Relaxed structures: CaSeO4

In CaSeO4, one O atom in 16 (site 4 of 4) was replaced by N or F. All runs used one cell of 24 atoms, in which the atoms and the lattice relaxed.

CaSeO4 (P21/c), relaxed in HSE06:
{"group": "P2_1/c", "cell": {"a": 6.748, "b": 7.139, "c": 8.34, "beta": 127.22}, "sites": [["Ca", "4e", 0.1924, 0.1464, 0.2794], ["O", "4e", 0.1227, 0.6566, 0.6058], ["O", "4e", 0.1757, 0.5027, 0.2418], ["O", "4e", 0.3434, 0.5988, 0.0235], ["O", "4e", 0.4052, 0.2083, 0.114], ["Se", "4e", 0.3088, 0.6611, 0.1943]]}

CaSeO4 (P21/c), relaxed in r2SCAN:
{"group": "P2_1/c", "cell": {"a": 6.692, "b": 7.088, "c": 8.317, "beta": 127.13}, "sites": [["Ca", "4e", 0.1876, 0.1489, 0.2788], ["O", "4e", 0.1198, 0.6546, 0.607], ["O", "4e", 0.1768, 0.5007, 0.2435], ["O", "4e", 0.3434, 0.6017, 0.021], ["O", "4e", 0.3993, 0.2092, 0.1129], ["Se", "4e", 0.3106, 0.662, 0.195]]}

CaSeO4 (P21/c), relaxed in r2SCAN+D3(BJ):
{"group": "P2_1/c", "cell": {"a": 6.655, "b": 7.05, "c": 8.281, "beta": 127.15}, "sites": [["Ca", "4e", 0.1851, 0.1498, 0.2782], ["O", "4e", 0.1192, 0.6539, 0.6075], ["O", "4e", 0.1783, 0.5002, 0.2449], ["O", "4e", 0.343, 0.6029, 0.0197], ["O", "4e", 0.3966, 0.2099, 0.1124], ["Se", "4e", 0.3117, 0.6625, 0.1954]]}

N substituting for O (site 4 of 4) in CaSeO4 (P21/c), 1 in 16, spin-polarized, relaxed in HSE06:
24
Lattice="-6.7847 -0.0035 0.0048 -1.7121 0.0305 -6.6505 -0.0036 -7.1661 0.0333" pbc="T T T"
O -6.279 -2.904 -6.421
N -6.407 -5.6 -5.918
O -8.111 -1.059 -5.947
Se -7.387 -2.396 -5.324
Ca -4.152 -2.527 -5.168
O -1.789 -3.476 -5.03
O -4.247 -0.01 -4.93
Ca -1.869 -6.087 -4.755
Se -5.369 -6.015 -4.586
O -4.526 -4.713 -4.026
O -6.439 -2.088 -4.033
O -6.414 -6.453 -3.397
O -2.045 -0.681 -3.166
O -2.062 -5.03 -2.577
O -3.961 -2.425 -2.61
Se -3.124 -1.138 -2.021
Ca -6.667 -1.036 -1.842
O -4.245 -0.004 -1.667
O -6.711 -3.658 -1.57
Ca -4.326 -4.592 -1.503
Se -1.11 -4.745 -1.28
O -2.153 -1.517 -0.766
O -0.403 -6.094 -0.676
O -2.205 -4.256 -0.168

N substituting for O (site 4 of 4) in CaSeO4 (P21/c), 1 in 16, spin-polarized, relaxed in PBEsol:
24
Lattice="-6.713 -0.0041 0.0116 -1.6873 0.0239 -6.6292 -0.0043 -7.0817 0.0268" pbc="T T T"
O -6.18 -2.893 -6.408
N -6.382 -5.48 -5.91
O -8.008 -1.009 -5.932
Se -7.302 -2.372 -5.295
Ca -4.101 -2.497 -5.139
O -1.809 -3.444 -5.011
O -4.181 -0.033 -4.928
Ca -1.865 -5.992 -4.742
Se -5.324 -5.936 -4.601
O -4.441 -4.645 -4.006
O -6.326 -2.089 -3.997
O -6.382 -6.385 -3.392
O -1.994 -0.696 -3.177
O -2.072 -4.962 -2.587
O -3.967 -2.414 -2.592
Se -3.083 -1.132 -2.006
Ca -6.567 -1.047 -1.837
O -4.216 -7.059 -1.61
O -6.618 -3.582 -1.559
Ca -4.293 -4.57 -1.504
Se -1.096 -4.691 -1.279
O -0.352 -6.051 -0.689
O -2.088 -1.52 -0.748
O -2.208 -4.243 -0.138

N substituting for O (site 4 of 4) in CaSeO4 (P21/c), 1 in 16, spin-polarized, relaxed in r2SCAN:
24
Lattice="-6.7302 -0.0018 0.0166 -1.6867 0.0304 -6.6437 -0.002 -7.0991 0.0331" pbc="T T T"
O -6.204 -2.856 -6.427
N -6.384 -5.518 -5.903
O -8.044 -1.019 -5.919
Se -7.312 -2.366 -5.306
Ca -4.092 -2.49 -5.153
O -1.777 -3.454 -5.026
O -4.208 -0.027 -4.937
Ca -1.886 -6.001 -4.753
Se -5.331 -5.952 -4.586
O -4.453 -4.659 -4.026
O -6.348 -2.081 -4.011
O -6.362 -6.382 -3.37
O -2.01 -0.689 -3.175
O -2.068 -4.969 -2.583
O -3.96 -2.406 -2.591
Se -3.082 -1.132 -2.006
Ca -6.571 -1.055 -1.827
O -4.199 -7.08 -1.599
O -6.649 -3.602 -1.555
Ca -4.311 -4.571 -1.502
Se -1.104 -4.705 -1.28
O -2.094 -1.525 -0.758
O -0.376 -6.06 -0.692
O -2.2 -4.248 -0.143

N substituting for O (site 4 of 4) in CaSeO4 (P21/c), 1 in 16, spin-polarized, relaxed in r2SCAN+D3(BJ):
24
Lattice="-6.6934 -0.0001 0.0215 -1.6726 0.0313 -6.6139 -0.0002 -7.0583 0.0336" pbc="T T T"
O -6.161 -2.826 -6.404
N -6.363 -5.476 -5.874
O -7.998 -1 -5.882
Se -7.263 -2.347 -5.275
Ca -4.056 -2.468 -5.124
O -1.763 -3.436 -5.001
O -4.187 -0.029 -4.925
Ca -1.892 -5.956 -4.737
Se -5.303 -5.913 -4.566
O -4.415 -4.627 -4.01
O -6.297 -2.071 -3.983
O -6.322 -6.337 -3.339
O -1.994 -0.69 -3.167
O -2.066 -4.936 -2.577
O -3.946 -2.392 -2.573
Se -3.056 -1.127 -1.991
Ca -6.514 -1.057 -1.809
O -4.165 -7.033 -1.572
Ca -4.297 -4.549 -1.497
O -6.61 -3.576 -1.545
Se -1.1 -4.681 -1.275
O -2.063 -1.527 -0.751
O -0.371 -6.035 -0.693
O -2.192 -4.236 -0.132

F substituting for O (site 4 of 4) in CaSeO4 (P21/c), 1 in 16, spin-polarized, relaxed in HSE06:
24
Lattice="-6.8279 0.0516 -0.0946 -1.8223 0.0572 -6.6183 0.0543 -7.2209 0.0468" pbc="T T T"
O -6.395 -2.783 -6.515
F -6.82 -5.386 -6.066
O -8.209 -0.962 -6.009
Se -7.504 -2.319 -5.405
Ca -4.245 -2.553 -5.157
O -1.886 -3.432 -5.032
Se -5.228 -6.078 -4.677
Ca -1.78 -6.132 -4.725
O -4.099 -0.034 -4.724
O -6.544 -2.076 -4.101
O -4.533 -4.73 -4.003
O -6.445 -6.49 -3.647
O -2.02 -0.646 -3.086
O -2.065 -5.021 -2.613
O -3.989 -2.385 -2.644
Se -3.159 -1.113 -2.005
Ca -6.747 -0.992 -1.931
O -4.277 0.033 -1.663
O -6.796 -3.626 -1.608
Ca -4.402 -4.558 -1.507
Se -1.143 -4.793 -1.287
O -0.428 -6.159 -0.737
O -2.221 -1.524 -0.729
O -2.269 -4.365 -0.169

F substituting for O (site 4 of 4) in CaSeO4 (P21/c), 1 in 16, spin-polarized, relaxed in PBEsol:
24
Lattice="-6.7618 0.0566 -0.0924 -1.8029 0.0557 -6.599 0.0598 -7.1267 0.0442" pbc="T T T"
O -6.297 -2.721 -6.527
F -6.766 -5.295 -6.055
O -8.163 -0.924 -5.996
Se -7.429 -2.289 -5.396
Ca -4.197 -2.505 -5.14
O -1.885 -3.431 -5.025
Se -5.175 -5.993 -4.678
Ca -1.778 -6.025 -4.708
O -4.038 -0.067 -4.695
O -6.448 -2.063 -4.079
O -4.443 -4.644 -3.985
O -6.405 -6.385 -3.615
O -1.975 -0.644 -3.104
O -2.077 -4.938 -2.612
O -3.998 -2.363 -2.642
Se -3.128 -1.094 -1.999
Ca -6.657 -0.999 -1.933
O -4.19 -7.056 -1.593
O -6.707 -3.537 -1.592
Ca -4.36 -4.514 -1.517
Se -1.129 -4.73 -1.278
O -0.384 -6.106 -0.736
O -2.157 -1.517 -0.727
O -2.274 -4.336 -0.135

F substituting for O (site 4 of 4) in CaSeO4 (P21/c), 1 in 16, spin-polarized, relaxed in r2SCAN:
24
Lattice="-6.7783 0.0559 -0.0861 -1.8009 0.0619 -6.6153 0.0589 -7.1389 0.0512" pbc="T T T"
O -6.325 -2.715 -6.529
F -6.786 -5.287 -6.057
O -8.164 -0.923 -5.987
Se -7.44 -2.286 -5.397
Ca -4.197 -2.511 -5.147
O -1.874 -3.417 -5.035
Se -5.188 -6.016 -4.675
Ca -1.788 -6.022 -4.719
O -4.06 -0.07 -4.706
O -6.469 -2.067 -4.086
O -4.455 -4.671 -4.007
O -6.406 -6.395 -3.616
O -1.987 -0.641 -3.097
O -2.068 -4.939 -2.613
O -3.993 -2.354 -2.633
Se -3.125 -1.094 -1.996
Ca -6.66 -1.006 -1.921
O -4.178 -7.07 -1.584
O -6.733 -3.552 -1.588
Ca -4.376 -4.523 -1.511
Se -1.134 -4.735 -1.281
O -0.4 -6.106 -0.744
O -2.171 -1.517 -0.726
O -2.266 -4.336 -0.146

F substituting for O (site 4 of 4) in CaSeO4 (P21/c), 1 in 16, spin-polarized, relaxed in r2SCAN+D3(BJ):
24
Lattice="-6.7424 0.0577 -0.0782 -1.7841 0.0656 -6.5842 0.0608 -7.0964 0.0547" pbc="T T T"
O -6.281 -2.682 -6.502
F -6.743 -5.234 -6.012
O -8.117 -0.902 -5.948
Se -7.392 -2.266 -5.365
Ca -4.165 -2.492 -5.116
O -1.862 -3.399 -5.013
Se -5.162 -5.982 -4.654
Ca -1.787 -5.974 -4.697
O -4.035 -0.076 -4.68
O -6.421 -2.06 -4.054
O -4.424 -4.639 -3.99
O -6.373 -6.351 -3.586
O -1.968 -0.637 -3.084
O -2.062 -4.901 -2.603
O -3.978 -2.338 -2.614
Se -3.1 -1.086 -1.979
Ca -6.604 -1.005 -1.901
O -4.147 -7.018 -1.554
O -6.693 -3.52 -1.572
Ca -4.358 -4.5 -1.507
Se -1.127 -4.706 -1.273
O -0.388 -6.073 -0.74
O -2.142 -1.514 -0.715
O -2.259 -4.321 -0.135
